Relaxed structures: PbO2

In PbO2, one Pb atom in 8 was replaced by Co or W. All runs used one cell of 24 atoms, in which the atoms and the lattice relaxed.

PbO2 (Pnma), relaxed in HSEsol:
{"group": "Pnma", "cell": {"a": 7.972, "b": 3.467, "c": 5.542}, "sites": [["O", "4c", 0.1094, 0.75, 0.8947], ["O", "4c", 0.1389, 0.75, 0.3797], ["Pb", "4c", 0.164, 0.25, 0.1493]]}

Co substituting for Pb in PbO2 (Pnma), 1 in 8, spin-polarized, relaxed in r2SCAN:
24
Lattice="0.2615 3.3983 5.588 0.2615 -3.3983 5.588 8.2844 0 0.3767" pbc="T T T"
O 1.201 -0.471 1.812
Pb 5.582 0.85 2.217
O 3.487 0.85 2.741
O 7.258 0.85 3.617
O 5.296 -1.004 3.686
Pb 3.105 -0.837 4.069
O 1.121 -1.131 4.84
O 1.121 2.83 4.84
Pb 7.263 -0.873 4.915
Pb 7.263 2.572 4.915
O 3.117 0.85 5.436
O 3.076 -2.549 5.536
Co 1.332 -2.549 6.104
O 7.694 0.85 6.309
O 7.699 -2.549 6.377
O 5.587 -0.859 6.462
O 5.587 2.558 6.462
Pb 1.466 0.85 6.903
O 1.463 -1.228 7.4
Pb 5.886 0.85 7.741
O 3.387 0.85 8.267
O 7.776 0.85 9.052
O 5.557 -0.695 9.274
Pb 3.366 -0.862 9.657

Co substituting for Pb in PbO2 (Pnma), 1 in 8, spin-polarized, relaxed in PBEsol:
24
Lattice="0.2599 3.3949 5.6016 0.2599 -3.3949 5.6016 8.3147 0 0.3737" pbc="T T T"
O 1.212 -0.433 1.817
Pb 5.602 0.849 2.23
O 3.479 0.849 2.728
O 7.305 0.849 3.623
O 5.31 -0.997 3.681
Pb 3.11 -0.839 4.07
O 1.125 -1.115 4.893
Pb 7.279 -0.877 4.93
Pb 7.279 2.574 4.93
O 1.125 2.812 4.893
O 3.161 0.849 5.448
O 3.077 -2.546 5.561
Co 1.334 -2.546 6.124
O 7.706 0.849 6.333
O 7.742 -2.546 6.41
O 5.595 -0.869 6.459
O 5.595 2.566 6.459
Pb 1.47 0.849 6.876
O 1.472 -1.264 7.419
Pb 5.907 0.849 7.747
O 3.379 0.849 8.268
O 7.808 0.849 9.07
O 5.57 -0.7 9.283
Pb 3.37 -0.859 9.672

Co substituting for Pb in PbO2 (Pnma), 1 in 8, spin-polarized, relaxed in r2SCAN+rVV10:
24
Lattice="0.2483 3.3931 5.5448 0.2483 -3.3931 5.5448 8.2134 0 0.3575" pbc="T T T"
O 1.181 -0.47 1.835
Pb 5.52 0.848 2.154
O 3.448 0.848 2.73
O 7.197 0.848 3.546
O 5.257 -1.011 3.622
Pb 3.088 -0.834 4.062
O 1.111 -1.127 4.823
Pb 7.199 -0.873 4.834
Pb 7.199 2.569 4.834
O 1.111 2.824 4.823
O 3.099 0.848 5.429
O 3.059 -2.545 5.527
Co 1.312 -2.545 6.086
O 7.602 0.848 6.23
O 7.612 -2.545 6.307
O 5.494 -0.862 6.355
O 5.494 2.559 6.355
Pb 1.42 0.848 6.88
O 1.429 -1.227 7.38
Pb 5.781 0.848 7.624
O 3.35 0.848 8.215
O 7.716 0.848 8.936
O 5.505 -0.686 9.167
Pb 3.337 -0.863 9.607

Co substituting for Pb in PbO2 (Pnma), 1 in 8, spin-polarized, relaxed in HSE06:
24
Lattice="0.3069 3.365 5.566 0.3069 -3.365 5.566 8.3543 0 0.4392" pbc="T T T"
O 1.266 -0.517 1.784
Pb 5.666 0.841 2.322
O 3.55 0.841 2.688
O 5.321 -0.964 3.715
O 7.307 0.841 3.757
Pb 3.104 -0.829 3.966
O 1.151 -1.125 4.793
O 1.151 2.807 4.793
Pb 7.365 -0.862 5.032
Pb 7.365 2.545 5.032
O 3.122 0.841 5.321
O 3.103 -2.524 5.422
Co 1.4 -2.524 6.057
O 7.849 0.841 6.423
O 7.84 -2.524 6.473
O 5.755 -0.844 6.532
O 5.755 2.526 6.532
Pb 1.58 0.841 6.82
O 1.573 -1.166 7.35
Pb 6.037 0.841 7.832
O 3.499 0.841 8.193
O 7.816 0.841 9.203
O 5.628 -0.719 9.281
Pb 3.411 -0.853 9.532

Co substituting for Pb in PbO2 (Pnma), 1 in 8, spin-polarized, relaxed in HSEsol:
24
Lattice="0.2286 3.3596 5.4776 0.2286 -3.3596 5.4776 8.1874 0 0.3249" pbc="T T T"
O 1.299 -0.535 1.796
Pb 5.551 0.84 2.215
O 3.472 0.84 2.551
O 5.164 -0.956 3.622
O 7.165 0.84 3.613
Pb 2.923 -0.817 3.775
O 1.054 -1.114 4.763
O 1.054 2.794 4.763
Pb 7.11 -0.868 4.874
Pb 7.11 2.548 4.874
O 2.974 0.84 5.136
O 2.971 -2.52 5.253
Co 1.337 -2.52 5.987
O 7.605 0.84 6.243
O 7.613 -2.52 6.309
O 5.538 -0.838 6.373
O 5.538 2.517 6.373
Pb 1.471 0.84 6.625
O 1.528 -1.145 7.273
Pb 5.785 0.84 7.656
O 3.374 0.84 7.967
O 7.556 0.84 8.969
O 5.393 -0.723 9.1
Pb 3.152 -0.863 9.253

W substituting for Pb in PbO2 (Pnma), 1 in 8, relaxed in r2SCAN:
24
Lattice="0.3231 3.5736 5.6612 0.3231 -3.5736 5.6612 8.2064 0 0.4704" pbc="T T T"
O 1.273 -0.451 1.989
Pb 5.57 0.893 2.282
O 3.481 0.893 2.734
O 5.253 -1.038 3.726
O 7.175 0.893 3.743
Pb 3.1 -0.838 4.061
O 1.162 -1.139 4.913
O 1.162 2.926 4.913
Pb 7.198 -0.895 5.023
Pb 7.198 2.682 5.023
O 3.219 0.893 5.408
O 3.106 -2.68 5.598
O 7.568 0.893 6.425
W 1.466 -2.68 6.481
O 7.785 -2.68 6.596
O 5.659 -0.966 6.618
O 5.659 2.753 6.618
Pb 1.518 0.893 6.941
O 1.596 -1.336 7.65
Pb 5.847 0.893 7.877
O 3.513 0.893 8.425
O 5.577 -0.748 9.387
O 7.724 0.893 9.361
Pb 3.424 -0.949 9.722

W substituting for Pb in PbO2 (Pnma), 1 in 8, relaxed in PBEsol:
24
Lattice="0.3121 3.5702 5.6684 0.3121 -3.5702 5.6684 8.2051 0 0.4551" pbc="T T T"
O 1.257 -0.464 1.977
Pb 5.563 0.893 2.277
O 3.464 0.893 2.743
O 5.249 -1.042 3.734
O 7.185 0.893 3.725
Pb 3.089 -0.842 4.069
O 1.151 -1.179 4.917
O 1.151 2.964 4.917
Pb 7.194 -0.896 5.011
Pb 7.194 2.681 5.011
O 3.137 0.893 5.436
O 3.106 -2.678 5.616
O 7.618 0.893 6.418
W 1.448 -2.678 6.466
O 7.76 -2.678 6.571
O 5.65 -0.947 6.618
O 5.65 2.732 6.618
Pb 1.492 0.893 6.99
O 1.569 -1.321 7.645
Pb 5.861 0.893 7.88
O 3.458 0.893 8.424
O 7.744 0.893 9.3
O 5.561 -0.743 9.403
Pb 3.401 -0.944 9.737
